Magnetic moments of TlFeInO3 (Pnma)

The starting structure is that of Tl2TiO3 (Pnma), with Ti replaced by Fe, and the Tl on one of its sites replaced by In.

Method
VASP relaxed the atoms and the lattice in PBE+U, with PBE PAW potentials (O, Fe_pv, In_d, Tl_d), a 520 eV cutoff, Gaussian smearing of 0.05 eV, U = 5.3 eV on Fe d and 2×6×3 k-points along the computed cell's own vectors. r2SCAN was run once at that geometry, with no U, from the same starting spins. The spins are collinear and spin–orbit coupling is left out, so no moment has an orbital part. An atom's moment is the part within a sphere round it, so the atoms' moments needn't add up to the cell's. In a test, such moments on V to Ni lay typically 0.2 to 0.4 μB from measured ordered moments. In a test, a search of spin orders like the one below ended with antiparallel spins for three in four known antiferromagnets, and with parallel ones for seven in eight ferromagnets.

Computing times, on virtual CPUs of a shared server
Method | k-points | Work | Runs | Total CPU time
PBE+U (VASP) | 2×6×3 | 1 cell of 24 atoms, relaxed | 12 | 11 h
r2SCAN (VASP) | 2×6×3 | 1 cell of 24 atoms, fixed geometry | 1 | 2.5 h
A total includes any relaxation, mostly from another method's geometry, and further runs for band edges, spin states, other properties or references, whose cells and meshes can differ.

The atoms moved far, or the cell changed much in shape, as it relaxed. So its bonds may not be those of the starting structure. In a metal, r2SCAN tends to overstate moments. The PBE+U formation energy is against the pure elements, each relaxed by the same method but with no U on Fe. It includes the fitted corrections of Wang et al. (2021) that the Materials Project uses: −0.687 eV for each O and −2.256 eV for each Fe. In a test on known compounds, such values lay typically 0.05 eV per atom from measured enthalpies, and over 0.18 in one case of ten. It doesn't show whether the crystal is stable against other compounds.

Structure
The crystal is orthorhombic (Pnma). Its 24-atom cell in fractional coordinates:
a, b, c = 12.269, 3.934, 8.821 Å; α, β, γ = 90°, 90°, 90°
O 0.433 0.25 0.0366
O 0.5669 0.75 0.9634
O 0.067 0.75 0.5366
O 0.933 0.25 0.4634
O 0.1611 0.25 0.2914
O 0.8389 0.75 0.7086
O 0.3389 0.75 0.7914
O 0.8073 0.75 0.3408
O 0.3073 0.75 0.1592
O 0.6927 0.25 0.8408
O 0.1927 0.25 0.6592
O 0.6611 0.25 0.2086
Fe 0.9047 0.75 0.5159
Fe 0.5953 0.25 0.0159
Fe 0.0953 0.25 0.4841
Fe 0.4047 0.75 0.9841
In 0.338 0.25 0.263
In 0.662 0.75 0.737
In 0.162 0.75 0.763
In 0.838 0.25 0.237
Tl 0.4023 0.25 0.6313
Tl 0.9023 0.25 0.8687
Tl 0.0977 0.75 0.1313
Tl 0.5977 0.75 0.3687

Spin moments in μB, in the same order of atoms:
PBE+U: 0.04 −0.04 −0.04 0.04 −0.14 0.14 0.14 0.07 0.07 −0.07 −0.07 −0.14 4.24 −4.24 −4.24 4.24 −0.08 0.08 0.08 −0.08 −0.02 −0.02 0.02 0.02
r2SCAN: −0.04 0.04 0.04 −0.04 0.20 −0.20 −0.20 −0.06 −0.06 0.06 0.06 0.20 −4.04 4.04 4.04 −4.04 0.17 −0.16 −0.16 0.17 0.03 0.03 −0.03 −0.03

Results
Net spin moment of the 24-atom cell: PBE+U gives 0.00 μB, r2SCAN gives 0.01 μB
Formation energy: PBE+U gives −1.359 eV/atom
Volume: PBE+U gives 17.74 Å³ per atom

In PBE+U the state given has antiparallel spins that cancel, and no gap or one of under 0.1 eV. Its spins started with sizes of 5 μB on Fe. The crystal was first relaxed from a start with parallel spins, and two other patterns of signs were then tried at that geometry. The lower lay 11 meV per atom of Fe below the first state, so it was relaxed in its turn and is the one given. The first had parallel spins, with a net moment of 19.53 μB for this cell. An order that wasn't tried may lie lower. The relaxation kept the symmetry of the atoms and their starting spins. Any distortions of under 0.02 Å were then averaged out.